Relaxed structures: V2Al5

Biaxial strain was applied to V2Al5 in the (001) plane. Positive strain is tensile. The atoms and the rest of the lattice relaxed, so that the only stress is the imposed one.

V2Al5 (P4/mbm), -0.5% biaxial strain in the (001) plane, relaxed in PBEsol (Quantum ESPRESSO):
{"group": "P4/mbm", "cell": {"a": 8.907, "c": 2.698}, "sites": [["Al", "2d", 0, 0.5, 0], ["Al", "8i", 0.0616, 0.7929, 0], ["V", "4h", 0.1795, 0.3205, 0.5]]}

V2Al5 (P4/mbm), +0.5% biaxial strain in the (001) plane, relaxed in PBEsol (Quantum ESPRESSO):
{"group": "P4/mbm", "cell": {"a": 8.997, "c": 2.689}, "sites": [["Al", "2d", 0, 0.5, 0], ["Al", "8i", 0.0617, 0.7926, 0], ["V", "4h", 0.1794, 0.3206, 0.5]]}

V2Al5 (P4/mbm), +1% biaxial strain in the (001) plane, relaxed in PBEsol (Quantum ESPRESSO):
{"group": "P4/mbm", "cell": {"a": 9.041, "c": 2.685}, "sites": [["Al", "2d", 0, 0.5, 0], ["Al", "8i", 0.0619, 0.7924, 0], ["V", "4h", 0.1793, 0.3207, 0.5]]}

V2Al5 (P4/mbm), +1% biaxial strain in the (001) plane, other dimensions held, relaxed in PBEsol (Quantum ESPRESSO):
{"group": "P4/mbm", "cell": {"a": 9.041, "c": 2.693}, "sites": [["Al", "2d", 0, 0.5, 0], ["Al", "8i", 0.0619, 0.7923, 0], ["V", "4h", 0.1793, 0.3207, 0.5]]}
